Relaxed structures from a DFT study of As on Si's site in Si3N4 (P63/m)

They can include metastable forms and reference structures, such as a clean host or a free molecule. Learned potentials proposed many of the starting structures, and made any amorphous part.

A periodic cell (1 As, 48 N and 35 Si atoms, charge -4, atomic moments summing to 0.6 μB), relaxed in HSE06:
84
Lattice="3.8028 -6.5866 5.8122 -7.6055 0 5.8122 -3.8028 -6.5866 -5.8122" pbc="T T T"
As -3.705 -6.01 -4.994
N -2.802 -8.703 -2.205
N -6.18 -6.406 -2.195
N -2.466 -4.572 -2.212
N -1.238 -10.882 -0.867
N -8.852 -6.797 -0.782
Si -6.184 -5.421 -0.763
Si -1.628 -5.054 -0.76
Si -3.554 -9.271 -0.727
N -5.171 -8.569 -0.741
N -1.456 -6.765 -0.738
N -4.776 -4.426 -0.702
N -1.39 -1.985 -0.735
N -7.593 -8.749 0.701
N -2.818 -8.702 0.71
Si -5.97 -8.119 0.745
Si -1.342 -7.77 0.724
Si -8.996 -7.687 0.716
N -6.154 -6.375 0.714
N -2.409 -4.588 0.726
Si -4.002 -3.917 0.721
N -3.819 -2.2 0.733
Si -2.24 -1.503 0.705
N 0.021 -8.629 0.763
N -3.909 -11.041 2.143
N -1.38 -1.984 2.146
Si -2.428 -11.979 2.174
Si -3.401 -9.397 2.193
N -5.127 -8.595 2.18
N -8.863 -6.788 2.213
N -1.469 -6.762 2.186
Si -6.215 -5.441 2.172
Si 1.423 -5.404 2.181
Si -9.178 -5.062 2.183
Si -1.58 -5.061 2.176
N -7.57 -4.375 2.215
N -4.809 -4.416 2.172
N 0.009 -4.38 2.182
Si -7.398 -2.66 2.189
Si 0.228 -2.665 2.169
N -1.512 -10.624 2.44
N -6.263 -11.222 3.644
Si -0.305 -10.445 3.562
N -7.577 -8.772 3.621
Si -5.976 -8.133 3.619
Si 1.566 -8.101 3.613
Si -8.949 -7.741 3.648
Si -1.397 -7.708 3.628
N -6.152 -6.381 3.631
N 1.352 -6.394 3.6
N -2.439 -4.607 3.624
Si -4.013 -3.905 3.614
N -6.573 -2.165 3.644
N -3.786 -2.205 3.58
Si -2.193 -1.522 3.623
Si -5.156 -1.157 3.616
Si -7.864 -10.485 3.712
N -0.019 -8.742 3.696
N -2.84 -8.642 3.677
N -3.753 -10.955 5.032
Si 1.359 -5.385 5.049
Si -5.35 -11.658 5.059
Si -3.602 -9.234 5.086
N -5.174 -8.549 5.101
N -1.442 -6.771 5.095
Si -6.213 -5.42 5.08
Si -1.627 -5.051 5.093
N -7.621 -4.392 5.064
N -4.835 -4.36 5.054
N -0.068 -4.382 5.074
Si -7.396 -2.673 5.086
N -6.077 -11.276 6.523
N -2.784 -8.763 6.547
Si -6.071 -8.095 6.541
Si -1.387 -7.735 6.529
N 1.261 -6.386 6.514
N -6.081 -6.313 6.53
N -2.497 -4.631 6.524
Si -4.047 -3.864 6.532
N -6.518 -2.269 6.526
N -5.156 -8.53 7.998
N -1.467 -6.806 7.981
Si -1.673 -5.072 7.988
N -4.807 -4.365 7.98

A periodic cell (1 As, 48 N and 35 Si atoms, charge -5), relaxed in HSE06:
84
Lattice="3.8028 -6.5866 5.8122 -7.6055 0 5.8122 -3.8028 -6.5866 -5.8122" pbc="T T T"
As -3.508 -6.237 -5.06
N -2.815 -8.68 -2.211
N -6.179 -6.408 -2.195
N -2.439 -4.576 -2.193
N -1.314 -10.811 -0.891
N -8.732 -6.761 -0.838
Si -6.188 -5.421 -0.764
Si -3.551 -9.282 -0.734
N -5.188 -8.571 -0.733
N -1.468 -6.78 -0.712
Si -1.623 -5.072 -0.747
N -4.775 -4.424 -0.701
N -1.392 -1.996 -0.722
N -7.665 -8.7 0.707
N -2.843 -8.699 0.723
Si -6.053 -8.099 0.722
Si -1.352 -7.781 0.737
Si -9.183 -7.546 0.731
N -6.137 -6.357 0.715
N -2.411 -4.595 0.736
Si -4.003 -3.915 0.723
N -3.817 -2.197 0.728
Si -2.237 -1.485 0.717
N 0.024 -8.62 0.771
Si -2.432 -11.967 2.179
Si -5.473 -11.64 2.182
N -3.898 -10.991 2.164
Si -3.567 -9.298 2.169
N -5.189 -8.561 2.175
N -1.48 -6.774 2.194
Si -6.229 -5.437 2.178
Si 1.429 -5.403 2.203
Si -9.156 -5.073 2.196
Si -1.588 -5.071 2.187
N -4.812 -4.413 2.173
N -0.001 -4.402 2.217
N -7.555 -4.345 2.222
Si 0.219 -2.682 2.17
Si -7.386 -2.641 2.194
N -1.394 -2.008 2.152
N -8.696 -6.748 2.293
N -1.33 -10.782 2.372
N -6.263 -11.202 3.649
Si -0.27 -10.478 3.563
N -2.843 -8.68 3.639
Si -6.005 -8.112 3.643
Si 1.567 -8.107 3.627
Si -1.401 -7.73 3.623
N -6.116 -6.368 3.649
N 1.366 -6.399 3.621
N -2.453 -4.618 3.628
Si -4.02 -3.903 3.615
N -3.786 -2.21 3.563
Si -2.198 -1.522 3.623
Si -5.136 -1.14 3.618
Si -7.872 -10.481 3.727
N -7.579 -8.776 3.657
N -0.019 -8.755 3.694
Si -8.938 -7.731 3.655
N -6.567 -2.149 3.653
N -3.742 -10.937 5.031
Si -5.336 -11.66 5.056
Si -3.597 -9.231 5.084
N -5.166 -8.534 5.103
N -1.467 -6.778 5.084
Si -6.198 -5.412 5.094
Si 1.361 -5.385 5.076
Si -1.645 -5.051 5.099
N -7.622 -4.415 5.06
N -4.83 -4.354 5.06
N -0.086 -4.389 5.087
Si -7.394 -2.694 5.092
N -6.047 -11.279 6.529
N -2.78 -8.746 6.542
Si -1.378 -7.725 6.527
N 1.206 -6.378 6.533
N -6.075 -6.31 6.545
N -2.506 -4.605 6.532
Si -4.07 -3.808 6.544
N -6.516 -2.383 6.532
Si -6.067 -8.091 6.552
N -5.152 -8.521 8.006
N -1.469 -6.79 7.97
N -4.803 -4.368 7.99

A periodic cell (48 N and 36 Si atoms), relaxed in DD-RSH-CAM:
84
Lattice="3.8028 -6.5866 5.8122 -7.6055 0 5.8122 -3.8028 -6.5866 -5.8122" pbc="T T T"
N -2.794 -8.765 -2.179
N -6.193 -6.371 -2.18
N -2.421 -4.623 -2.179
N -1.009 -10.995 -0.727
Si -3.602 -9.261 -0.726
N -5.185 -8.55 -0.727
N -9.018 -6.802 -0.726
N -1.412 -6.802 -0.726
Si -6.219 -5.423 -0.727
Si -1.587 -5.075 -0.726
N -4.812 -4.408 -0.727
N -1.382 -1.963 -0.727
Si -0.2 -10.498 0.726
N -7.605 -8.782 0.726
N -2.794 -8.765 0.727
N 0 -8.782 0.726
Si -6.019 -8.098 0.726
Si -8.992 -7.75 0.727
Si -1.386 -7.75 0.727
N -6.193 -6.371 0.726
N -2.421 -4.623 0.727
Si -4.003 -3.912 0.726
N -3.803 -2.195 0.726
Si -2.216 -1.511 0.726
Si -2.417 -12.009 2.179
Si -5.389 -11.662 2.18
N -3.803 -10.978 2.18
N -1.009 -10.995 2.179
Si -3.602 -9.261 2.18
N -5.185 -8.55 2.179
N -9.018 -6.802 2.18
N -1.412 -6.802 2.18
Si -6.219 -5.423 2.179
Si 1.386 -5.423 2.179
Si -9.192 -5.076 2.18
Si -1.587 -5.075 2.18
N -7.605 -4.391 2.18
N -4.812 -4.408 2.179
N 0 -4.391 2.18
Si -7.405 -2.675 2.18
Si 0.201 -2.675 2.18
N -1.382 -1.963 2.179
N -6.224 -11.21 3.633
Si -7.806 -10.498 3.632
Si -0.2 -10.498 3.632
N -7.605 -8.782 3.632
N -2.794 -8.765 3.633
N 0 -8.782 3.632
Si -6.019 -8.098 3.632
Si 1.587 -8.098 3.632
Si -8.992 -7.75 3.633
Si -1.386 -7.75 3.633
N -6.193 -6.371 3.632
N 1.412 -6.371 3.632
N -2.421 -4.623 3.633
Si -4.003 -3.912 3.632
N -6.597 -2.178 3.633
N -3.803 -2.195 3.632
Si -2.216 -1.511 3.632
Si -5.189 -1.164 3.633
Si -5.389 -11.662 5.086
N -3.803 -10.978 5.087
Si -3.602 -9.261 5.086
N -5.185 -8.55 5.085
N -1.412 -6.802 5.086
Si -6.219 -5.423 5.085
Si 1.386 -5.423 5.085
Si -1.587 -5.075 5.086
N -7.605 -4.391 5.086
N -4.812 -4.408 5.085
N 0 -4.391 5.087
Si -7.405 -2.675 5.086
N -6.224 -11.21 6.539
N -2.794 -8.765 6.539
Si -6.019 -8.098 6.538
Si -1.386 -7.75 6.539
N -6.193 -6.371 6.538
N 1.412 -6.371 6.538
N -2.421 -4.624 6.539
Si -4.003 -3.912 6.538
N -6.597 -2.178 6.539
N -5.185 -8.55 7.991
N -1.412 -6.802 7.992
N -4.812 -4.408 7.991

A periodic cell (1 As, 48 N and 35 Si atoms, charge +1), relaxed in DD-RSH-CAM:
84
Lattice="3.8028 -6.5866 5.8122 -7.6055 0 5.8122 -3.8028 -6.5866 -5.8122" pbc="T T T"
N -2.785 -8.771 -2.178
N -6.194 -6.375 -2.178
N -2.419 -4.617 -2.177
N -1.021 -11.013 -0.754
Si -3.602 -9.265 -0.732
N -5.177 -8.549 -0.726
N -9.016 -6.798 -0.729
N -1.42 -6.795 -0.727
Si -6.214 -5.429 -0.723
Si -1.583 -5.066 -0.717
N -4.811 -4.409 -0.72
N -1.379 -1.965 -0.729
As -0.209 -10.496 0.727
N -7.602 -8.78 0.729
N -2.773 -8.788 0.726
N 0.004 -8.749 0.726
Si -6.015 -8.099 0.725
Si -8.988 -7.749 0.725
Si -1.417 -7.718 0.728
N -6.191 -6.374 0.727
N -2.42 -4.617 0.73
Si -4.003 -3.911 0.736
N -3.801 -2.196 0.721
Si -2.211 -1.524 0.727
Si -2.458 -12.036 2.184
Si -5.399 -11.664 2.168
N -3.811 -10.979 2.178
N -1.024 -11.008 2.206
Si -3.603 -9.263 2.183
N -5.179 -8.549 2.179
N -9.018 -6.8 2.181
N -1.418 -6.795 2.181
Si -6.211 -5.428 2.179
Si 1.384 -5.419 2.178
Si -9.17 -5.081 2.206
Si -1.587 -5.065 2.184
N -7.599 -4.393 2.179
N -4.813 -4.407 2.181
N 0.002 -4.39 2.182
Si -7.393 -2.676 2.181
Si 0.207 -2.674 2.177
N -1.376 -1.965 2.179
N -6.225 -11.209 3.629
Si -7.795 -10.49 3.597
N -7.602 -8.782 3.647
N -2.786 -8.77 3.631
N 0.001 -8.784 3.616
Si -6.01 -8.094 3.632
Si 1.594 -8.102 3.631
Si -8.993 -7.748 3.634
Si -1.387 -7.746 3.632
N -6.193 -6.373 3.633
N 1.409 -6.376 3.628
N -2.423 -4.618 3.633
Si -4.005 -3.909 3.632
N -6.591 -2.176 3.632
N -3.799 -2.195 3.631
Si -2.211 -1.518 3.633
Si -5.184 -1.165 3.63
Si -0.189 -10.491 3.667
Si -5.368 -11.669 5.058
N -3.796 -10.979 5.084
Si -3.591 -9.262 5.086
N -5.179 -8.555 5.086
N -1.403 -6.8 5.084
Si -6.218 -5.419 5.081
Si 1.344 -5.45 5.081
Si -1.599 -5.075 5.083
N -7.603 -4.389 5.086
N -4.815 -4.406 5.081
N -0.007 -4.394 5.089
Si -7.398 -2.672 5.085
N -6.203 -11.213 6.538
N -2.789 -8.764 6.538
Si -5.977 -8.074 6.538
Si -1.383 -7.749 6.537
N -6.193 -6.369 6.537
N 1.416 -6.375 6.538
N -2.429 -4.623 6.535
Si -4.008 -3.908 6.528
N -6.592 -2.174 6.538
N -5.179 -8.556 7.989
N -1.403 -6.798 7.99
N -4.814 -4.407 7.984

A periodic cell (1 As, 48 N and 35 Si atoms, atomic moments summing to 0.7 μB), relaxed in DD-RSH-CAM:
84
Lattice="3.8028 -6.5866 5.8122 -7.6055 0 5.8122 -3.8028 -6.5866 -5.8122" pbc="T T T"
N -2.784 -8.757 -2.181
N -2.394 -4.603 -2.153
N -6.242 -6.403 -2.144
Si -3.987 -3.924 -2.073
N -1.054 -11.051 -0.97
Si -3.584 -9.274 -0.731
N -5.165 -8.556 -0.721
N -9.022 -6.79 -0.731
N -1.409 -6.793 -0.726
Si -6.214 -5.431 -0.706
Si -1.564 -5.066 -0.711
N -1.369 -1.958 -0.73
N -4.8 -4.427 -0.646
As -0.321 -10.527 0.725
N -7.596 -8.777 0.71
N -2.76 -8.788 0.725
N 0.019 -8.732 0.726
Si -6.005 -8.1 0.727
Si -8.982 -7.738 0.723
Si -1.387 -7.725 0.728
N -6.198 -6.38 0.743
N -2.398 -4.614 0.743
N -3.785 -2.193 0.737
Si -2.197 -1.5 0.728
Si -3.984 -3.913 0.769
Si -2.437 -12.035 2.223
Si -5.383 -11.661 2.159
N -3.802 -10.985 2.171
Si -3.585 -9.273 2.182
N -5.165 -8.551 2.175
N -9.018 -6.789 2.179
N -1.412 -6.798 2.185
Si -6.212 -5.426 2.185
Si 1.4 -5.425 2.16
Si -9.188 -5.063 2.193
Si -1.566 -5.07 2.19
N -7.596 -4.391 2.186
N -4.805 -4.414 2.197
N 0.019 -4.387 2.181
Si -7.389 -2.676 2.179
Si 0.215 -2.668 2.179
N -1.369 -1.957 2.184
N -1.045 -11.071 2.421
Si -7.789 -10.494 3.526
N -6.206 -11.194 3.605
N -7.594 -8.777 3.609
N -2.785 -8.763 3.634
Si -6.004 -8.099 3.627
Si 1.59 -8.116 3.624
Si -1.374 -7.756 3.634
Si -8.984 -7.744 3.63
N -6.189 -6.376 3.633
N 1.369 -6.404 3.593
N -2.41 -4.619 3.632
Si -3.994 -3.915 3.63
N -6.583 -2.174 3.63
N -3.796 -2.204 3.631
Si -2.21 -1.526 3.643
Si -5.175 -1.159 3.631
N 0.005 -8.799 3.65
Si 1.367 -5.447 5.037
Si -5.386 -11.65 5.066
N -3.793 -10.977 5.084
Si -3.588 -9.263 5.085
N -5.171 -8.553 5.08
N -1.399 -6.804 5.085
Si -6.205 -5.422 5.078
Si -1.581 -5.078 5.08
N -7.585 -4.386 5.093
N -4.803 -4.411 5.062
N 0 -4.4 5.08
Si -7.39 -2.667 5.084
N -6.204 -11.192 6.536
N -2.78 -8.765 6.538
Si -5.985 -8.088 6.533
Si -1.374 -7.752 6.538
N -6.177 -6.371 6.522
N 1.44 -6.353 6.536
N -2.415 -4.622 6.522
Si -3.993 -3.908 6.494
N -6.586 -2.167 6.538
N -4.802 -4.414 7.914
N -5.171 -8.559 7.986
N -1.399 -6.799 7.986

A periodic cell (1 As, 48 N and 35 Si atoms, charge -1), relaxed in DD-RSH-CAM:
84
Lattice="3.8028 -6.5866 5.8122 -7.6055 0 5.8122 -3.8028 -6.5866 -5.8122" pbc="T T T"
N -2.796 -8.761 -2.173
N -2.386 -4.585 -2.207
N -6.286 -6.397 -2.148
N -4.773 -4.434 -0.754
N -1.017 -11.181 -0.742
Si -3.604 -9.238 -0.713
N -5.195 -8.538 -0.723
N -9.005 -6.788 -0.726
N -1.462 -6.77 -0.736
Si -6.189 -5.421 -0.723
Si -1.587 -5.061 -0.737
N -1.386 -1.933 -0.736
As -0.143 -11.98 0.723
N -7.609 -8.768 0.729
N -2.821 -8.731 0.729
N 0.006 -8.66 0.73
Si -6.021 -8.088 0.738
Si -1.342 -7.764 0.725
Si -8.989 -7.732 0.735
N -6.183 -6.362 0.735
N -2.405 -4.581 0.718
Si -3.995 -3.908 0.703
N -3.811 -2.191 0.719
Si -2.23 -1.509 0.718
Si -2.512 -12.03 2.216
Si -5.417 -11.642 2.188
N -1.008 -11.193 2.197
N -3.835 -10.952 2.19
Si -3.606 -9.231 2.173
N -5.199 -8.54 2.191
N -9 -6.793 2.196
N -1.471 -6.77 2.181
Si -6.185 -5.417 2.188
Si 1.39 -5.415 2.168
Si -9.105 -5.053 2.194
Si -1.591 -5.064 2.176
N -7.546 -4.365 2.19
N -4.786 -4.409 2.168
N -0.003 -4.374 2.178
Si 0.202 -2.663 2.182
Si -7.398 -2.639 2.177
N -1.382 -1.933 2.177
Si -0.192 -10.522 3.561
N -7.614 -8.788 3.647
N -2.784 -8.757 3.623
N -0.021 -8.805 3.63
Si 1.563 -8.116 3.598
Si -1.381 -7.736 3.606
N -6.187 -6.361 3.64
N 1.309 -6.402 3.596
N -2.425 -4.591 3.632
Si -4.005 -3.897 3.628
N -6.591 -2.152 3.637
N -3.812 -2.188 3.616
Si -2.229 -1.516 3.639
Si -5.186 -1.145 3.633
N -6.207 -11.196 3.661
Si -7.807 -10.507 3.708
Si -6.027 -8.098 3.659
Si -8.99 -7.743 3.658
Si 1.289 -5.45 5.041
Si -5.306 -11.636 5.081
N -3.745 -10.951 5.083
Si -3.594 -9.227 5.081
N -5.166 -8.535 5.087
N -1.42 -6.786 5.076
Si -6.209 -5.404 5.095
Si -1.615 -5.061 5.083
N -7.604 -4.371 5.08
N -4.812 -4.374 5.081
N -0.034 -4.368 5.081
Si -7.406 -2.655 5.085
N -6.089 -11.185 6.543
N -2.78 -8.743 6.536
Si -6.081 -8.098 6.536
Si -1.382 -7.729 6.531
N 1.283 -6.372 6.538
N -6.115 -6.321 6.532
N -2.442 -4.615 6.544
N -6.585 -2.176 6.542
Si -4.023 -3.898 6.56
N -5.165 -8.532 7.986
N -1.418 -6.781 7.991
N -4.806 -4.393 8.031

A periodic cell (1 As, 48 N and 35 Si atoms, charge -2, atomic moments summing to 0.6 μB), relaxed in DD-RSH-CAM:
84
Lattice="3.8028 -6.5866 5.8122 -7.6055 0 5.8122 -3.8028 -6.5866 -5.8122" pbc="T T T"
N -2.809 -8.722 -2.187
N -6.291 -6.392 -2.158
N -2.381 -4.59 -2.191
N -1.163 -11.007 -0.856
Si -3.584 -9.259 -0.723
N -5.184 -8.538 -0.736
N -9.004 -6.789 -0.725
N -1.451 -6.771 -0.734
Si -6.205 -5.421 -0.728
Si -1.582 -5.064 -0.729
N -4.785 -4.434 -0.747
N -1.389 -1.933 -0.734
N -7.592 -8.771 0.704
N -2.822 -8.724 0.724
Si -6.007 -8.089 0.725
Si -1.339 -7.767 0.727
Si -8.965 -7.732 0.739
N -6.178 -6.363 0.731
N -2.408 -4.588 0.722
Si -3.997 -3.912 0.701
N -3.817 -2.196 0.717
Si -2.241 -1.497 0.714
N 0.019 -8.635 0.752
As -0.028 -12.197 0.978
Si -2.517 -12.018 2.195
Si -5.434 -11.642 2.192
N -1.03 -11.17 2.219
N -3.852 -10.951 2.189
Si -3.605 -9.235 2.163
N -5.193 -8.534 2.185
N -8.901 -6.802 2.203
N -1.479 -6.773 2.187
Si -6.185 -5.422 2.189
Si 1.404 -5.406 2.174
Si -9.1 -5.071 2.204
Si -1.585 -5.065 2.179
N -7.536 -4.365 2.213
N -4.786 -4.409 2.163
N 0 -4.368 2.179
Si 0.203 -2.652 2.179
Si -7.398 -2.645 2.183
N -1.394 -1.947 2.168
Si -0.194 -10.529 3.57
N -7.602 -8.779 3.63
N -2.786 -8.769 3.62
N -0.021 -8.81 3.639
Si 1.559 -8.109 3.596
Si -1.383 -7.744 3.608
N -6.169 -6.362 3.641
N 1.303 -6.407 3.592
N -2.433 -4.597 3.627
Si -4.005 -3.895 3.618
N -6.589 -2.151 3.641
N -3.811 -2.188 3.608
Si -2.227 -1.509 3.633
Si -5.185 -1.142 3.634
N -6.234 -11.201 3.654
Si -7.855 -10.497 3.697
Si -6.026 -8.101 3.655
Si -8.973 -7.745 3.656
Si 1.328 -5.401 5.031
Si -5.349 -11.633 5.084
N -3.766 -10.956 5.078
Si -3.598 -9.236 5.079
N -5.161 -8.529 5.086
N -1.441 -6.795 5.074
Si -6.202 -5.404 5.093
Si -1.621 -5.068 5.083
N -7.598 -4.369 5.088
N -4.812 -4.367 5.064
N -0.064 -4.377 5.081
Si -7.407 -2.65 5.088
N -2.782 -8.755 6.538
Si -6.073 -8.087 6.538
Si -1.387 -7.733 6.529
N 1.269 -6.372 6.532
N -6.099 -6.312 6.531
N -2.449 -4.625 6.539
Si -4.019 -3.898 6.539
N -6.578 -2.166 6.539
N -6.069 -11.215 6.569
N -5.159 -8.529 7.988
N -1.428 -6.785 7.988
N -4.806 -4.379 7.981

A periodic cell (1 As, 48 N and 35 Si atoms, charge -5), relaxed in DD-RSH-CAM:
84
Lattice="3.8028 -6.5866 5.8122 -7.6055 0 5.8122 -3.8028 -6.5866 -5.8122" pbc="T T T"
As -3.499 -6.234 -5.067
N -2.82 -8.686 -2.206
N -6.188 -6.403 -2.193
N -2.429 -4.579 -2.189
N -1.309 -10.824 -0.916
N -8.731 -6.767 -0.842
Si -6.182 -5.415 -0.764
Si -3.562 -9.279 -0.731
N -5.192 -8.563 -0.729
N -1.47 -6.783 -0.711
Si -1.614 -5.076 -0.745
N -4.768 -4.42 -0.693
N -1.4 -1.986 -0.727
N -7.664 -8.704 0.705
N -2.844 -8.707 0.726
Si -6.06 -8.089 0.723
Si -1.356 -7.78 0.738
Si -9.186 -7.548 0.731
N -6.145 -6.348 0.717
N -2.405 -4.601 0.736
Si -3.995 -3.914 0.727
N -3.816 -2.195 0.729
Si -2.238 -1.477 0.717
N 0.027 -8.598 0.77
Si -2.432 -11.961 2.183
Si -5.467 -11.646 2.178
N -3.898 -10.988 2.166
Si -3.578 -9.293 2.172
N -5.194 -8.552 2.174
N -1.485 -6.776 2.194
Si -6.222 -5.432 2.182
Si 1.431 -5.395 2.203
Si -9.149 -5.084 2.201
Si -1.585 -5.074 2.19
N -4.804 -4.412 2.176
N -0.002 -4.398 2.214
N -7.553 -4.348 2.224
Si 0.21 -2.677 2.173
Si -7.393 -2.643 2.193
N -1.401 -1.999 2.155
N -8.701 -6.759 2.299
N -1.321 -10.797 2.389
N -6.253 -11.206 3.644
Si -0.263 -10.485 3.57
N -2.843 -8.685 3.64
Si -6.01 -8.106 3.644
Si 1.561 -8.102 3.62
Si -1.403 -7.737 3.619
N 1.357 -6.396 3.617
N -2.447 -4.619 3.631
Si -4.012 -3.902 3.617
N -3.785 -2.211 3.568
Si -2.202 -1.514 3.628
Si -5.139 -1.145 3.617
Si -7.865 -10.486 3.716
N -7.58 -8.779 3.654
N -0.02 -8.761 3.688
Si -8.942 -7.738 3.659
N -6.123 -6.363 3.652
N -6.574 -2.151 3.651
N -3.742 -10.942 5.033
Si -5.331 -11.669 5.053
Si -3.604 -9.235 5.081
N -5.168 -8.529 5.101
N -1.463 -6.786 5.08
Si -6.197 -5.406 5.096
Si 1.361 -5.38 5.07
Si -1.64 -5.058 5.099
N -7.619 -4.406 5.063
N -4.825 -4.356 5.057
N -0.086 -4.387 5.089
Si -7.403 -2.684 5.093
N -6.033 -11.307 6.53
N -2.786 -8.748 6.54
Si -6.067 -8.077 6.55
Si -1.382 -7.731 6.525
N 1.212 -6.371 6.533
N -6.078 -6.3 6.546
N -2.5 -4.607 6.53
Si -4.063 -3.812 6.539
N -6.527 -2.378 6.535
N -5.156 -8.52 8.002
N -1.463 -6.797 7.968
N -4.797 -4.369 7.981

A periodic cell (1 As, 48 N and 35 Si atoms, charge -4, atomic moments summing to 0.6 μB), relaxed in HSE06:
84
Lattice="3.8028 -6.5866 5.8122 -7.6055 0 5.8122 -3.8028 -6.5866 -5.8122" pbc="T T T"
As -3.666 -6.031 -5.07
N -2.817 -8.677 -2.21
N -6.216 -6.41 -2.19
N -2.435 -4.583 -2.197
N -1.325 -10.776 -0.912
N -8.847 -6.799 -0.778
Si -6.184 -5.421 -0.765
Si -3.534 -9.297 -0.734
N -5.165 -8.572 -0.745
N -1.453 -6.771 -0.729
Si -1.611 -5.061 -0.748
N -4.77 -4.433 -0.7
N -1.392 -1.979 -0.724
N -7.593 -8.754 0.694
N -2.832 -8.697 0.72
Si -5.985 -8.106 0.719
Si -1.34 -7.779 0.73
Si -8.988 -7.691 0.722
N -6.158 -6.371 0.713
N -2.404 -4.591 0.732
Si -3.999 -3.922 0.723
N -3.822 -2.203 0.733
Si -2.247 -1.495 0.715
N 0.026 -8.632 0.754
N -1.393 -1.994 2.148
Si -2.447 -11.961 2.188
Si -5.473 -11.654 2.183
N -3.907 -10.999 2.158
Si -3.542 -9.31 2.169
N -5.165 -8.562 2.179
N -8.83 -6.79 2.214
N -1.467 -6.771 2.189
Si -6.219 -5.439 2.175
Si 1.429 -5.399 2.197
Si -9.179 -5.075 2.183
Si -1.574 -5.066 2.181
N -7.569 -4.375 2.218
N -4.808 -4.421 2.172
N 0.013 -4.377 2.193
Si -7.399 -2.663 2.188
Si 0.22 -2.656 2.171
N -1.352 -10.765 2.387
N -6.269 -11.214 3.647
Si -0.269 -10.477 3.566
N -7.58 -8.761 3.62
N -2.833 -8.688 3.642
Si -5.997 -8.112 3.64
Si 1.567 -8.102 3.618
Si -8.956 -7.735 3.648
Si -1.394 -7.735 3.62
N -6.151 -6.37 3.641
N 1.365 -6.393 3.616
N -2.444 -4.617 3.623
Si -4.013 -3.91 3.614
N -6.573 -2.161 3.642
N -3.788 -2.212 3.581
Si -2.198 -1.523 3.623
Si -5.151 -1.157 3.618
Si -7.872 -10.468 3.708
N -0.013 -8.76 3.693
N -3.755 -10.959 5.031
Si -5.356 -11.66 5.061
Si -3.601 -9.243 5.077
N -5.166 -8.538 5.099
N -1.455 -6.79 5.086
Si -6.208 -5.416 5.095
Si 1.365 -5.372 5.061
Si -1.638 -5.069 5.09
N -7.61 -4.387 5.079
N -4.829 -4.363 5.057
N -0.087 -4.399 5.085
Si -7.397 -2.667 5.086
N -6.063 -11.255 6.524
N -2.786 -8.766 6.542
Si -6.068 -8.091 6.547
Si -1.39 -7.74 6.529
N 1.265 -6.374 6.529
N -6.074 -6.311 6.544
N -2.495 -4.641 6.527
Si -4.04 -3.87 6.531
N -6.528 -2.253 6.527
N -5.154 -8.528 8.002
N -1.458 -6.801 7.98
N -4.801 -4.361 7.976

A periodic cell (1 As, 48 N and 35 Si atoms, charge -3), relaxed in HSE06:
84
Lattice="3.8028 -6.5866 5.8122 -7.6055 0 5.8122 -3.8028 -6.5866 -5.8122" pbc="T T T"
N -2.789 -8.748 -2.178
N -6.238 -6.406 -2.183
N -2.429 -4.58 -2.177
N -1.053 -11.128 -0.761
Si -6.21 -5.416 -0.754
Si -3.596 -9.234 -0.714
N -5.19 -8.545 -0.729
N -8.782 -6.827 -0.742
N -1.464 -6.762 -0.726
Si -1.607 -5.049 -0.732
N -4.785 -4.434 -0.684
N -1.383 -1.94 -0.72
As 0.084 -12.342 0.276
N -7.576 -8.793 0.746
N -2.831 -8.705 0.722
N 0.015 -8.643 0.733
Si -5.994 -8.09 0.744
Si -1.341 -7.772 0.734
Si -8.927 -7.726 0.73
N -6.182 -6.368 0.731
N -2.407 -4.58 0.739
Si -4.006 -3.918 0.734
N -3.816 -2.201 0.748
Si -2.243 -1.487 0.726
N -3.873 -10.975 2.139
Si -2.439 -11.959 2.196
Si -5.428 -11.645 2.173
Si -3.559 -9.283 2.182
N -5.168 -8.543 2.195
N -8.98 -6.785 2.198
N -1.47 -6.769 2.191
Si -6.215 -5.43 2.186
Si 1.394 -5.416 2.179
Si -1.582 -5.064 2.181
Si -9.174 -5.033 2.199
N -7.567 -4.368 2.224
N -4.803 -4.428 2.192
N 0.005 -4.367 2.178
Si 0.216 -2.652 2.174
Si -7.397 -2.648 2.192
N -1.373 -1.948 2.166
N -1.252 -10.867 2.364
N -6.211 -11.151 3.608
Si -0.265 -10.489 3.586
N -7.615 -8.782 3.645
N -2.822 -8.707 3.648
Si 1.557 -8.101 3.621
Si -1.392 -7.738 3.622
N -6.195 -6.376 3.645
N 1.311 -6.385 3.612
N -2.43 -4.608 3.631
Si -4.008 -3.915 3.631
N -6.571 -2.151 3.65
N -3.788 -2.221 3.595
Si -2.217 -1.509 3.628
Si -5.142 -1.156 3.634
Si -7.822 -10.508 3.7
N -0.016 -8.768 3.695
Si -6.015 -8.119 3.66
Si -8.98 -7.728 3.659
N -3.784 -10.973 5.037
Si -5.405 -11.697 5.078
Si -3.606 -9.263 5.084
N -5.164 -8.53 5.103
N -1.439 -6.786 5.088
Si -6.221 -5.415 5.098
Si 1.294 -5.418 5.074
Si -1.618 -5.067 5.084
N -7.607 -4.365 5.095
N -4.826 -4.377 5.078
N -0.054 -4.355 5.064
Si -7.397 -2.643 5.093
N -2.784 -8.762 6.544
Si -6.073 -8.105 6.549
Si -1.385 -7.735 6.539
N 1.23 -6.375 6.533
N -6.094 -6.321 6.541
N -2.468 -4.642 6.525
N -6.549 -2.166 6.539
N -6.06 -11.169 6.552
Si -4.029 -3.908 6.555
N -5.156 -8.514 8.01
N -1.443 -6.794 7.996
N -4.821 -4.38 8.014
